Relaxed structures: RbLi2SbSe4

One point defect at a time was put into RbLi2SbSe4: Sb vacancy; Kr interstitial. The perfect cell has 64 atoms. Its lattice was held, and the atoms relaxed.

RbLi2SbSe4 (I-42m), relaxed in r2SCAN:
{"group": "I-42m", "cell": {"a": 7.15, "c": 8.977}, "sites": [["Li", "4d", 0, 0.5, 0.25], ["Rb", "2a", 0, 0, 0], ["Sb", "2b", 0, 0, 0.5], ["Se", "8i", 0.1998, 0.1998, 0.6621]]}

RbLi2SbSe4 (I-42m), relaxed in PBEsol:
{"group": "I-42m", "cell": {"a": 7.078, "c": 8.824}, "sites": [["Li", "4d", 0, 0.5, 0.25], ["Rb", "2a", 0, 0, 0], ["Sb", "2b", 0, 0, 0.5], ["Se", "8i", 0.202, 0.202, 0.6657]]}

A neutral Sb vacancy in RbLi2SbSe4 (I-42m), 64-atom cell, relaxed in r2SCAN:
63
Lattice="-7.1504 7.1504 -8.9773 7.1504 -7.1504 -8.9773 -7.1504 -7.1504 8.9773" pbc="T T T"
Rb 0.022 -0.072 -17.72
Se -1.485 -1.513 -14.818
Sb 0.018 -0.034 -13.47
Li 0.059 -3.638 -11.432
Li -3.512 0.063 -11.296
Se 2.254 -5.019 -10.649
Se -2.187 -2.216 -10.627
Se -4.931 2.26 -10.545
Se -5.042 -5.015 -10.438
Rb -0.038 -0.094 -9.194
Rb 0.008 -6.826 -8.995
Sb -3.565 -3.558 -9.049
Se -5.193 -2.137 -7.786
Se 5.024 -5.034 -7.434
Se -2.195 -4.877 -7.445
Se -4.95 4.951 -7.367
Li -3.671 -0.046 -6.881
Li 0.041 -3.426 -6.75
Li -3.594 -7.08 -6.685
Li -7.15 -3.677 -6.737
Li 3.582 -7.111 -6.64
Li -7.143 3.569 -6.541
Se -1.526 -1.411 -6.259
Se -8.439 -1.465 -6.073
Se 1.456 -5.602 -5.969
Se -1.498 -8.412 -5.923
Se -5.688 -5.718 -5.913
Se -5.649 1.481 -5.856
Sb 0.017 -7.016 -4.506
Rb -3.594 -3.442 -4.507
Sb -7.16 0.009 -4.511
Se -5.637 -8.641 -3.118
Se 1.54 -8.401 -3.086
Se -8.58 -5.707 -3.085
Se -1.433 -5.593 -3.056
Se -8.672 1.458 -3.147
Se -5.868 -1.503 -2.99
Li -3.487 -7.181 -2.339
Li -7.173 -3.655 -2.281
Li -0.009 -3.487 -2.244
Li -10.664 -0.045 -2.107
Li -3.969 -0.233 -1.874
Se -5.003 -5.019 -1.496
Li 0.444 -10.086 -1.408
Se -1.994 -9.206 -1.428
Se -2.191 -2.079 -1.418
Se -9.1 -2.131 -1.208
Sb -3.531 -10.712 -0.013
Rb 0.015 -6.842 -0.024
Sb -10.733 -3.559 0.04
Sb -3.647 -3.552 -0.008
Li -7.625 -2.943 1.337
Se -9.274 -5.012 1.444
Se -5.13 -2.098 1.396
Se -5 -9.18 1.456
Se -2.283 -4.969 1.551
Li -3.216 -7.405 1.757
Se -7.275 -6.793 3.382
Rb -3.934 -3.745 4.38
Rb -3.551 -10.565 4.451
Rb -10.343 -3.742 4.599
Se -7.144 -6.849 5.697
Se -5.667 -8.59 6.277

A neutral Sb vacancy in RbLi2SbSe4 (I-42m), 64-atom cell, relaxed in PBEsol:
63
Lattice="-7.0784 7.0784 -8.8244 7.0784 -7.0784 -8.8244 -7.0784 -7.0784 8.8244" pbc="T T T"
Rb 0.046 -0.142 -17.425
Se -1.521 -1.519 -14.589
Sb -0.001 -0.031 -13.25
Se -1.451 1.446 -11.829
Li 0 -3.558 -11.284
Li -3.503 0.047 -11.145
Se -2.201 -2.213 -10.538
Se -4.811 2.294 -10.485
Se 2.239 -4.897 -10.449
Se -5.085 -5.006 -10.35
Rb -0.081 -0.145 -9.073
Sb -3.579 -3.555 -8.924
Rb -0.034 -6.671 -8.814
Rb -6.921 0.445 -8.848
Se -5.239 -2.12 -7.662
Se 4.966 -4.997 -7.346
Se -2.232 -4.841 -7.238
Se -4.893 4.87 -7.151
Li -3.636 -0.065 -6.73
Li -3.577 -7.038 -6.578
Li -7.071 -3.647 -6.601
Li 0.004 -3.488 -6.571
Li 3.533 -7.062 -6.496
Li -7.096 3.523 -6.403
Se -1.561 -1.535 -6.201
Se -8.289 -1.414 -6.067
Se -1.472 -8.34 -5.894
Se -5.632 -5.653 -5.869
Se 1.496 -5.53 -5.816
Se -5.533 1.538 -5.713
Rb -10.498 -3.314 -4.463
Sb 0.009 -6.972 -4.408
Rb -3.637 -3.399 -4.394
Sb -7.08 0.041 -4.424
Rb -3.107 -10.724 -4.271
Se -5.57 -8.581 -3.058
Se -8.621 1.501 -3.089
Se 1.495 -8.38 -2.964
Se -1.475 -5.553 -2.973
Se -5.832 -1.448 -2.837
Li -3.554 -7.039 -2.338
Li -0.021 -3.482 -2.263
Li -7.098 -3.631 -2.225
Li -10.536 -0.068 -2.044
Li -3.961 -0.241 -1.603
Se -4.986 -4.986 -1.474
Se -2.114 -2.019 -1.523
Li 0.409 -9.934 -1.163
Se -2.082 -8.912 -1.158
Se -8.907 -2.105 -1.139
Sb -3.542 -3.493 -0.057
Sb -3.573 -10.571 0.075
Sb -10.567 -3.562 0.092
Li -3.011 -7.428 1.226
Li -7.495 -2.899 1.185
Se -5.029 -1.957 1.288
Se -5.003 -9.076 1.532
Se -9.079 -5.023 1.536
Se -2.225 -4.942 1.534
Se -7.196 -6.848 3.214
Rb -3.976 -3.743 4.244
Se -6.939 -6.799 5.573
Se -5.55 -8.6 6.202

A neutral Kr interstitial in RbLi2SbSe4 (I-42m), 64-atom cell, relaxed in r2SCAN:
{"group": "C2", "cell": {"a": 22.954, "b": 14.301, "c": 14.301, "beta": 128.54}, "sites": [["Kr", "2a", 0, 0.2538, 0], ["Li", "4c", 0.1194, 0.7502, 0.1201], ["Li", "4c", 0.1221, 0.004, 0.3728], ["Li", "4c", 0.125, 0.501, 0.8716], ["Li", "4c", 0.1256, 0.5111, 0.3872], ["Li", "4c", 0.1276, 0.7527, 0.6269], ["Li", "4c", 0.1295, 0.9945, 0.8681], ["Li", "4c", 0.131, 0.2501, 0.6281], ["Li", "4c", 0.1521, 0.2295, 0.1161], ["Rb", "2a", 0, 0.0105, 0], ["Rb", "2a", 0, 0.492, 0], ["Rb", "2b", 0, 0.5044, 0.5], ["Rb", "2b", 0, 0.9967, 0.5], ["Rb", "4c", 0.2472, 0.7531, 0.0086], ["Rb", "4c", 0.2487, 0.2497, 0.5022], ["Sb", "4c", 0.0004, 0.7516, 0.75], ["Sb", "4c", 0.003, 0.2547, 0.7358], ["Sb", "4c", 0.245, 0.0025, 0.2441], ["Sb", "4c", 0.2465, 0.4977, 0.2498], ["Se", "4c", 0.0784, 0.6489, 0.9287], ["Se", "4c", 0.0786, 0.853, 0.2283], ["Se", "4c", 0.0787, 0.364, 0.2591], ["Se", "4c", 0.0812, 0.1511, 0.4402], ["Se", "4c", 0.0814, 0.6562, 0.435], ["Se", "4c", 0.0832, 0.8476, 0.7313], ["Se", "4c", 0.085, 0.1435, 0.9077], ["Se", "4c", 0.089, 0.352, 0.7261], ["Se", "4c", 0.1613, 0.9046, 0.0622], ["Se", "4c", 0.1634, 0.5974, 0.2643], ["Se", "4c", 0.1657, 0.1063, 0.2636], ["Se", "4c", 0.1693, 0.3979, 0.0665], ["Se", "4c", 0.1718, 0.899, 0.5687], ["Se", "4c", 0.1733, 0.0971, 0.7699], ["Se", "4c", 0.1734, 0.4066, 0.5728], ["Se", "4c", 0.177, 0.6068, 0.7776]]}

A neutral Kr interstitial in RbLi2SbSe4 (I-42m), 64-atom cell, relaxed in PBEsol:
{"group": "C2", "cell": {"a": 22.625, "b": 14.157, "c": 14.157, "beta": 128.73}, "sites": [["Kr", "2a", 0, 0.2533, 0], ["Li", "4c", 0.1179, 0.7503, 0.1182], ["Li", "4c", 0.1218, 0.0039, 0.3725], ["Li", "4c", 0.1251, 0.5127, 0.3848], ["Li", "4c", 0.1257, 0.5023, 0.8718], ["Li", "4c", 0.1283, 0.7532, 0.6273], ["Li", "4c", 0.1301, 0.251, 0.6267], ["Li", "4c", 0.1312, 0.9936, 0.8705], ["Li", "4c", 0.1567, 0.2294, 0.122], ["Rb", "2a", 0, 0.0119, 0], ["Rb", "2a", 0, 0.4901, 0], ["Rb", "2b", 0, 0.5057, 0.5], ["Rb", "2b", 0, 0.9945, 0.5], ["Rb", "4c", 0.2472, 0.7532, 0.0102], ["Rb", "4c", 0.2495, 0.2486, 0.5049], ["Sb", "4c", 0.0007, 0.7517, 0.7505], ["Sb", "4c", 0.0031, 0.2542, 0.7367], ["Sb", "4c", 0.2455, 0.0015, 0.2461], ["Sb", "4c", 0.2468, 0.4983, 0.2498], ["Se", "4c", 0.0794, 0.6469, 0.9315], ["Se", "4c", 0.0796, 0.8544, 0.2276], ["Se", "4c", 0.0816, 0.1487, 0.4419], ["Se", "4c", 0.0826, 0.3626, 0.2614], ["Se", "4c", 0.0833, 0.6561, 0.438], ["Se", "4c", 0.0861, 0.8479, 0.7336], ["Se", "4c", 0.0875, 0.1426, 0.9119], ["Se", "4c", 0.09, 0.3544, 0.7269], ["Se", "4c", 0.159, 0.9039, 0.06], ["Se", "4c", 0.1605, 0.5985, 0.2609], ["Se", "4c", 0.1649, 0.1067, 0.2657], ["Se", "4c", 0.1688, 0.3976, 0.0634], ["Se", "4c", 0.1699, 0.4059, 0.5662], ["Se", "4c", 0.1703, 0.0983, 0.7679], ["Se", "4c", 0.1709, 0.8976, 0.5661], ["Se", "4c", 0.1769, 0.6093, 0.7775]]}
